Relaxed structures: GeSb2S4

Biaxial strain was applied to GeSb2S4 in the (0001) plane. Positive strain is tensile. The atoms and the rest of the lattice relaxed, so that the only stress is the imposed one.

GeSb2S4 (R3m), -0.8% biaxial strain in the (0001) plane, relaxed in LDA (CP2K):
{"group": "R3m", "cell": {"a": 3.777, "c": 36.388}, "sites": [["Ge", "3a", 0, 0, 0.5677], ["S", "3a", 0, 0, 0.1372], ["S", "3a", 0, 0, 0.2877], ["S", "3a", 0, 0, 0.7122], ["S", "3a", 0, 0, 0.8685], ["Sb", "3a", 0, 0, 0.43], ["Sb", "3a", 0, 0, 0.9968]]}

GeSb2S4 (R3m), -1.6% biaxial strain in the (0001) plane, relaxed in LDA (CP2K):
{"group": "R3m", "cell": {"a": 3.746, "c": 36.664}, "sites": [["Ge", "3a", 0, 0, 0.4321], ["S", "3a", 0, 0, 0.1313], ["S", "3a", 0, 0, 0.2879], ["S", "3a", 0, 0, 0.7124], ["S", "3a", 0, 0, 0.8628], ["Sb", "3a", 0, 0, 0.0033], ["Sb", "3a", 0, 0, 0.5702]]}

GeSb2S4 (R3m), -2.4% biaxial strain in the (0001) plane, relaxed in rev-vdW-DF2 (VASP):
{"group": "R3m", "cell": {"a": 3.772, "c": 38.781}, "sites": [["Ge", "3a", 0, 0, 0.5676], ["S", "3a", 0, 0, 0.1333], ["S", "3a", 0, 0, 0.2915], ["S", "3a", 0, 0, 0.7121], ["S", "3a", 0, 0, 0.8694], ["Sb", "3a", 0, 0, 0.4279], ["Sb", "3a", 0, 0, 0.9982]]}

GeSb2S4 (R3m), -2.4% biaxial strain in the (0001) plane, relaxed in LDA (CP2K):
{"group": "R3m", "cell": {"a": 3.716, "c": 36.978}, "sites": [["Ge", "3a", 0, 0, 0.4318], ["S", "3a", 0, 0, 0.1312], ["S", "3a", 0, 0, 0.2879], ["S", "3a", 0, 0, 0.7127], ["S", "3a", 0, 0, 0.8629], ["Sb", "3a", 0, 0, 0.0033], ["Sb", "3a", 0, 0, 0.5702]]}

GeSb2S4 (R3m), -2.4% biaxial strain in the (0001) plane, other dimensions held, relaxed in rev-vdW-DF2 (VASP):
{"group": "R3m", "cell": {"a": 3.772, "c": 37.731}, "sites": [["Ge", "3a", 0, 0, 0.5675], ["S", "3a", 0, 0, 0.1354], ["S", "3a", 0, 0, 0.2897], ["S", "3a", 0, 0, 0.7122], ["S", "3a", 0, 0, 0.8686], ["Sb", "3a", 0, 0, 0.4291], ["Sb", "3a", 0, 0, 0.9976]]}

GeSb2S4 (R3m), -2.4% biaxial strain in the (0001) plane, other dimensions held, relaxed in LDA (CP2K):
{"group": "R3m", "cell": {"a": 3.716, "c": 36.108}, "sites": [["Ge", "3a", 0, 0, 0.4323], ["S", "3a", 0, 0, 0.1322], ["S", "3a", 0, 0, 0.2877], ["S", "3a", 0, 0, 0.714], ["S", "3a", 0, 0, 0.861], ["Sb", "3a", 0, 0, 0.0037], ["Sb", "3a", 0, 0, 0.5691]]}
